Relaxed structures: Hf3SnS8

Sheets with different numbers of (100) layers were taken from layered Hf3SnS8, stacked as in the bulk. Indices refer to the conventional cell of the ordered crystal (P2/m). On the hexagonal axes of the simpler crystal in which Sn and Hf aren't told apart, (100) is of the type {0001}. Each sheet stands free in vacuum, and its atoms and in-plane lattice relaxed.

Hf3SnS8 (P2/m), relaxed in r2SCAN+D3(BJ):
{"group": "P2/m", "cell": {"a": 5.91, "b": 3.634, "c": 12.654, "beta": 90.59}, "sites": [["Hf", "1c", 0, 0, 0.5], ["Hf", "2n", 0.0187, 0.5, 0.7474], ["S", "2m", 0.2324, 0, 0.3327], ["S", "2m", 0.2559, 0, 0.8327], ["S", "2n", 0.2389, 0.5, 0.0871], ["S", "2n", 0.2488, 0.5, 0.5804], ["Sn", "1a", 0, 0, 0]]}

A sheet of Hf3SnS8 (P2/m), 1 layer, relaxed in r2SCAN+D3(BJ):
12
Lattice="3.6423 0 0 0 12.662 0 0 0 16.1086" pbc="T T F"
S 0 10.542 6.521
S 1.821 1.1 6.65
S 1.821 7.322 6.574
S 0 4.186 6.705
Hf 1.821 9.464 7.912
Sn 0 0 8.054
Hf 0 6.331 8.054
Hf 1.821 3.198 8.196
S 0 8.476 9.404
S 1.821 5.34 9.534
S 1.821 11.562 9.459
S 0 2.12 9.588

A sheet of Hf3SnS8 (P2/m), 1 layer, relaxed in rVV10:
12
Lattice="3.6834 0 0 0 12.8191 0 0 0 16.1086" pbc="T T F"
S 1.842 7.386 6.541
S 0 10.658 6.463
S 1.842 1.152 6.645
S 0 4.226 6.725
Hf 1.842 9.566 7.853
Sn 0 0 8.054
Hf 0 6.41 8.054
Hf 1.842 3.253 8.256
S 0 8.593 9.384
S 1.842 11.667 9.464
S 0 2.161 9.646
S 1.842 5.433 9.568

A sheet of Hf3SnS8 (P2/m), 2 layers, relaxed in r2SCAN+D3(BJ):
24
Lattice="3.64 0 0 0 12.6566 0 0 0 21.9759" pbc="T T F"
S 0 10.539 6.498
S 1.82 1.111 6.608
S 1.82 7.338 6.554
S 0 4.205 6.665
Hf 1.82 9.473 7.902
Sn 0 0.01 8.012
Hf 0 6.341 8.028
Hf 1.82 3.211 8.152
S 0 8.48 9.389
S 1.82 11.581 9.426
S 0 2.136 9.542
S 1.82 5.342 9.502
S 0 10.601 12.434
S 1.82 7.394 12.474
S 1.82 1.156 12.55
S 0 4.257 12.587
Hf 1.82 9.526 13.824
Hf 0 6.396 13.948
Sn 0 0.07 13.964
Hf 1.82 3.263 14.074
S 0 8.532 15.311
S 1.82 5.399 15.422
S 1.82 11.626 15.368
S 0 2.198 15.478

A sheet of Hf3SnS8 (P2/m), 2 layers, relaxed in rVV10:
24
Lattice="3.6836 0 0 0 12.8256 0 0 0 21.9759" pbc="T T F"
S 1.842 7.408 6.543
S 0 10.653 6.471
S 1.842 1.151 6.618
S 0 4.246 6.694
Hf 1.842 9.577 7.878
Sn 0 0.001 8.03
Hf 0 6.417 8.045
Hf 1.842 3.262 8.217
S 0 8.59 9.4
S 1.842 5.429 9.55
S 1.842 11.698 9.458
S 0 2.177 9.611
S 1.842 7.478 12.426
S 0 10.73 12.365
S 1.842 1.209 12.518
S 0 4.317 12.576
Hf 1.842 9.645 13.759
Sn 0 0.08 13.946
Hf 0 6.489 13.931
Hf 1.842 3.329 14.098
S 0 8.661 15.282
S 1.842 5.499 15.433
S 1.842 11.755 15.358
S 0 2.253 15.505
